Computed properties of CuAgAl2S2Te2 (P1)

CuAgAl2S2Te2 was built from CuAlSTe (Cc) by replacing 50% of the Cu by Ag in an ordered pattern.

Structure relaxed by HSE06 in the program VASP. Relaxed separately: r2SCAN (VASP).

Computing times, on virtual CPUs of a shared AMD EPYC server
Method | k-points | One run
HSE06 (VASP) | 2×2×2 | not given
r2SCAN (VASP) | 5×5×5 | not given
rSCAN (GPAW) | 5×5×5 | 6.7 min on 6 CPUs
One run is the wall time to compute the 8-atom cell from scratch, at fixed geometry with those k-points, plus any analysis of its bands, orbitals and charges, which differs between methods. Semilocal runs correct the energies, forces and stresses of HSE06 (VASP) for a coarse k-mesh, and a single run's time leaves them out.

Spin-orbit coupling is left out of the properties listed below, though the crystal holds Te. The formation energy's elemental references include the S8 molecule. The HSE06 k-mesh is coarse, which can put its gap about 0.1 eV off.

Band gap (eV): HSE06 gives 2.43, r2SCAN gives 1.77
Formation energy (eV/atom): HSE06 gives −0.677, r2SCAN gives −0.646
Volume per atom (Å³): HSE06 gives 24.14, r2SCAN gives 23.92
Bulk modulus (GPa): HSE06 gives 58, r2SCAN gives 62

In HSE06 the gap is direct; the valence edge is mainly Te p and Cu d; the conduction edge is mainly Te s, Al s and S s. GAM in the program VASP disagrees on the formation energy, giving −0.179 eV/atom. The hybrid RS-DDH in the program VASP has no result, as it needs a permittivity, and no sound one was reached.

At 0 K, PBEsol in the program GPAW finds no imaginary vibration at the zone centre. Its HSE06 energy of mixing from CuAlSTe and AgAlSTe in the Cc structure is +8 meV/atom.

The crystal is triclinic (P1). Its primitive cell in JSON:
{"lattice_angstrom": [[4.1318, -4.1389, 0.0091], [4.15, 4.157, 0.0642], [-3.9802, 0.0303, 5.5863]], "species": ["Al", "Al", "S", "S", "Ag", "Cu", "Te", "Te"], "fractional": [[0.6486, 0.4335, 0.4985], [0.4352, 0.6495, 0.9988], [0.7598, 0.5528, 0.265], [0.5114, 0.74, 0.7344], [0.8492, 0.1516, 0.0004], [0.1493, 0.8538, 0.5004], [0.0367, 0.2807, 0.74], [0.2932, 0.0215, 0.2573]]}